Crystal record: PtPdCuGa (P4mm)

This crystal was derived from PtPdAgGa (P4mm) by replacing Ag by Cu.

We optimised the atoms and lattice with plane-wave r2SCAN in our DFT code, keeping the symmetry. We then ran RPA@r2SCAN (VASP) on the result. For comparison we relaxed it with the hybrid HSEsol (our DFT code) and PBEsol (our DFT code).

Computing times, on virtual CPUs of a shared AMD EPYC server
Method | k-points | One run
r2SCAN (our DFT code) | 13×13×6 | 44 s on 1 CPU
PBEsol (our DFT code) | 13×13×6 | 30 s on 1 CPU
r2SCAN+SOC (our DFT code) | 13×13×6 | 77 s on 1 CPU
HSEsol (our DFT code) | 11×11×5 | 48 s on 4 CPUs
RPA@r2SCAN (VASP) | n/a | not given
One run is the wall time to compute the 4-atom cell from scratch, at fixed geometry with those k-points, plus any analysis of its bands, orbitals and charges, which differs between methods. The RPA's time for a cell covers about twenty starts of its program, on the primitive cell and several k-meshes, which count as one run.

The RPA's numerical error is about 5 meV per atom in a crystal with a clear gap and 15 in one without, or at times three times that, so it doesn't resolve smaller differences. The Fermi velocity is from interpolated bands, which at times puts it 10 to 20% too low. HSEsol tends to make a metal's bands too wide and its moments too large, so a GGA is often nearer to measurement. HSEsol is HSE06's screened hybrid on PBEsol in place of PBE. The density of states is a broadened average over interpolated bands, and can be 20% or more from the value at the Fermi level itself.

The crystal is tetragonal (P4mm). Its primitive cell in POSCAR format:
PtPdCuGa
1.0
2.8765 0 0
0 2.8765 0
0 0 6.6998
Ga Pd Cu Pt
1 1 1 1
Direct
0.5 0.5 0.2167
0 0 0.9742
0.5 0.5 0.7203
0 0 0.4647

Property | Method and value
Formation energy (eV/atom) | r2SCAN gives −0.448, PBEsol gives −0.438, RPA@r2SCAN gives −0.485
Volume per atom (Å³) | r2SCAN gives 13.86, HSEsol gives 13.56, PBEsol gives 13.66
Bulk modulus (GPa) | r2SCAN gives 186, PBEsol gives 196
Density of states at E_F (states/eV per atom) | r2SCAN gives 0.26, HSEsol gives 0.21, PBEsol gives 0.27
Shear modulus (GPa) | r2SCAN gives 54, PBEsol gives 61
Debye temperature from elasticity (K) | r2SCAN gives 285, PBEsol gives 302
Highest phonon at Γ (cm⁻¹) | PBEsol gives 220
Mean Fermi velocity (10⁵ m/s) | r2SCAN gives 8.9, HSEsol gives 10.7, PBEsol gives 8.6

It has no band gap in r2SCAN. It has none in HSEsol either. VdW-DF2 in the program VASP disagrees on the volume per atom, giving 15.83 Å³.

At 0 K, PBEsol finds no imaginary vibration at the zone centre.